Relaxed structures: NbSi2

Films of NbSi2 with (0001) faces were cut to different thicknesses. Each has the bulk's composition, and bare surfaces. The in-plane lattice was held at the bulk's, and all atoms relaxed.

The (0001) surface of NbSi2 (P6422), 4.4 Å film, relaxed in r2SCAN (VASP):
6
Lattice="4.7935 0 0 -2.3968 4.1513 0 0 0 15.1907" pbc="T T F"
Si 3.661 0.816 6.451
Si -1.338 3.465 6.451
Nb 1.096 2.254 6.67
Nb 0.103 3.974 8.521
Si -0.065 1.26 8.74
Si 2.537 2.763 8.74

The (0001) surface of NbSi2 (P6422), 6.6 Å film, relaxed in r2SCAN (VASP):
9
Lattice="4.7935 0 0 -2.3968 4.1513 0 0 0 17.3814" pbc="T T F"
Si 3.584 0.74 6.458
Si -1.185 3.411 6.458
Nb 1.2 2.075 6.562
Nb 2.397 0.002 8.691
Si 0 1.299 8.691
Si 2.397 2.854 8.691
Nb 3.594 2.075 10.82
Si 1.21 0.74 10.923
Si 1.185 3.411 10.923

The (0001) surface of NbSi2 (P6422), 8.8 Å film, relaxed in r2SCAN (VASP):
12
Lattice="4.7935 0 0 -2.3968 4.1513 0 0 0 19.572" pbc="T T F"
Si 3.566 0.717 6.485
Nb 1.198 2.076 6.527
Si -1.17 3.435 6.485
Si 0.031 1.31 8.656
Si 2.366 2.84 8.656
Nb 0 4.15 8.742
Nb -1.197 2.076 10.83
Si 1.12 0.682 10.916
Si 1.278 3.47 10.916
Nb 1.198 2.076 13.045
Si 3.559 0.705 13.087
Si -1.163 3.447 13.087

The (0001) surface of NbSi2 (P6422), 11.0 Å film, relaxed in r2SCAN (VASP):
15
Lattice="4.7935 0 0 -2.3968 4.1513 0 0 0 21.7627" pbc="T T F"
Si 3.562 0.716 6.463
Nb 1.198 2.076 6.536
Si -1.165 3.435 6.463
Nb 2.397 0 8.715
Si 0.016 1.311 8.663
Si 2.381 2.841 8.663
Si 1.14 0.658 10.881
Nb -1.198 2.076 10.881
Si 1.257 3.493 10.881
Nb 1.198 2.076 13.048
Si 3.65 0.641 13.1
Si -1.253 3.51 13.1
Nb 2.397 0 15.226
Si -0.004 1.425 15.3
Si 2.401 2.727 15.3
